Relaxed structures: MnPt4Pd3

In MnPt4Pd3, every Mn atom was replaced by Cr or Fe. Each began in the structure of MnPt4Pd3, and the atoms and the lattice relaxed within its symmetry.

MnPt4Pd3 (I4/mmm), spin-polarized, relaxed in revTPSS (VASP):
{"group": "I4/mmm", "cell": {"a": 3.869, "c": 15.615}, "sites": [["Mn", "2a", 0, 0, 0], ["Pd", "2b", 0, 0, 0.5], ["Pd", "4e", 0, 0, 0.252], ["Pt", "8g", 0, 0.5, 0.1225]]}

MnPt4Pd3 (I4/mmm), spin-polarized, relaxed in r2SCAN-L (VASP):
{"group": "I4/mmm", "cell": {"a": 3.928, "c": 15.887}, "sites": [["Mn", "2a", 0, 0, 0], ["Pd", "2b", 0, 0, 0.5], ["Pd", "4e", 0, 0, 0.2523], ["Pt", "8g", 0, 0.5, 0.1224]]}

FePt4Pd3 (I4/mmm), spin-polarized, relaxed in revTPSS (VASP):
{"group": "I4/mmm", "cell": {"a": 3.872, "c": 15.487}, "sites": [["Fe", "2a", 0, 0, 0], ["Pd", "2b", 0, 0, 0.5], ["Pd", "4e", 0, 0, 0.2515], ["Pt", "8g", 0, 0.5, 0.121]]}

FePt4Pd3 (I4/mmm), spin-polarized, relaxed in r2SCAN-L (VASP):
{"group": "I4/mmm", "cell": {"a": 3.926, "c": 15.727}, "sites": [["Fe", "2a", 0, 0, 0], ["Pd", "2b", 0, 0, 0.5], ["Pd", "4e", 0, 0, 0.2516], ["Pt", "8g", 0, 0.5, 0.1204]]}
